Tetragonal Mn5Ni4Zn3O16 from first principles

The starting structure is that of Mn9Zn3O16 (P-4m2), with the Mn on one of its sites replaced by Ni.

VASP relaxed the atoms and the lattice in PBE+U, with PBE PAW potentials (O, Mn_pv, Ni_pv, Zn), a 520 eV cutoff, Gaussian smearing of 0.05 eV, U = 3.9 eV on Mn d, U = 6.2 eV on Ni d and 4×4×3 k-points along the computed cell's own vectors. r2SCAN was run once at that geometry, with no U, from the same starting spins. The spins are collinear and spin–orbit coupling is left out, so no moment has an orbital part. An atom's moment is the part within a sphere round it, so the atoms' moments needn't add up to the cell's. In a test, such moments on V to Ni lay typically 0.2 to 0.4 μB from measured ordered moments. In a test, a search of spin orders like the one below ended with antiparallel spins for three in four known antiferromagnets, and with parallel ones for seven in eight ferromagnets.

Computing times, on virtual CPUs of a shared Intel Xeon server
Method | k-points | Work | Runs | Total CPU time
PBE+U (VASP) | 4×4×3 | 1 cell of 28 atoms, relaxed | 12 | 11 h
r2SCAN (VASP) | 4×4×3 | 1 cell of 28 atoms, fixed geometry | 1 | 84 min
A total includes any relaxation, mostly from another method's geometry, and further runs for band edges, spin states, other properties or references, whose cells and meshes can differ.

In a metal, r2SCAN tends to overstate moments. The PBE+U formation energy is against the pure elements, each relaxed by the same method but with no U on Mn or Ni. It includes the fitted corrections of Wang et al. (2021) that the Materials Project uses: −0.687 eV for each O, −1.668 eV for each Mn and −2.541 eV for each Ni. In a test on known compounds, such values lay typically 0.05 eV per atom from measured enthalpies, and over 0.18 in one case of ten. It doesn't show whether the crystal is stable against other compounds.

The crystal is tetragonal, P-4m2 (No. 115), with a = 6.001 Å, c = 8.430 Å. These and the sites are of the conventional cell, and the computed one has 28 atoms.

Element | Site | Position | Spin moment in PBE+U (μB) | Spin moment in r2SCAN (μB)
O | 4j | 0, 0.2289, 0.1194 | 0.01 | 0.12
O | 4k | 0.2792, 1/2, 0.3888 | −0.11 | −0.03
O | 4k | 1/2, 0.2350, 0.1512 | −0.05 | 0.04
O | 4j | 0.2849, 0, 0.3792 | −0.07 | 0.02
Mn | 4k | 1/2, 0.2473, 0.3751 | 3.51 | 3.28
Mn | 1b | 1/2, 1/2, 0 | 4.47 | 4.32
Ni | 4j | 0.2457, 0, 0.1233 | 1.72 | 1.53
Zn | 1d | 0, 0, 1/2 | 0.01 | 0.02
Zn | 2g | 0, 1/2, 0.2361 | 0.01 | 0.03

Property | Method and value
Net spin moment of the 28-atom cell | PBE+U gives 25.00 μB, r2SCAN gives 25.00 μB
Formation energy | PBE+U gives −1.668 eV/atom
Volume | PBE+U gives 10.84 Å³ per atom

In PBE+U the state given has parallel spins, and no gap or one of under 0.1 eV. Its spins started with sizes of 5 μB on Mn and 3 μB on Ni. The crystal was first relaxed from a start with parallel spins, and two other patterns of signs were then tried at that geometry. The first state is the one given. The nearest other had antiparallel spins that don't cancel, with a net moment of 4.86 μB for this cell, and lay 19 meV per atom of Mn or Ni above it. An order that wasn't tried may lie lower. The relaxation kept the symmetry of the atoms and their starting spins. Any distortions of under 0.02 Å were then averaged out.